ZrPtAl2 (Pmma)

ZrPtAl2 was built from TiPtAl2 (Pmc21; itself made from TiSi by substitution) by replacing Ti by Zr.

Method
The geometry is from PBEsol (VASP, 450 eV cutoff) under symmetry constraints.

Computing times, on virtual CPUs of a shared server
Method | k-points | One run
PBEsol (VASP) | 8×6×7 | 1.9 min on 1 CPU
One run is the wall time to compute the 8-atom cell from scratch, at fixed geometry with those k-points, plus any analysis of its bands, orbitals and charges, which differs between methods.

An atom moved by 0.9 Å as the cell relaxed, so its bonds may not be those that it was built with. The cell's proportions changed by 30% as it relaxed. The density of states is a broadened average over interpolated bands, and can be 20% or more from the value at the Fermi level itself.

Properties
Property | PBEsol
Formation energy (eV/atom) | −0.760
Volume per atom (Å³) | 16.42
Density of states at E_F (states/eV per atom) | 0.51

It has no band gap in PBEsol, and the states at the Fermi level are mainly Zr d and Pt d.

Structure
Orthorhombic, Pmma (No. 51), with a = 5.700 Å, b = 4.025 Å, c = 5.724 Å
Al 2e (1/4, 0, 0.725), 2b (0, 1/2, 0)
Zr 2e (1/4, 0, 0.230)
Pt 2d (0, 1/2, 1/2)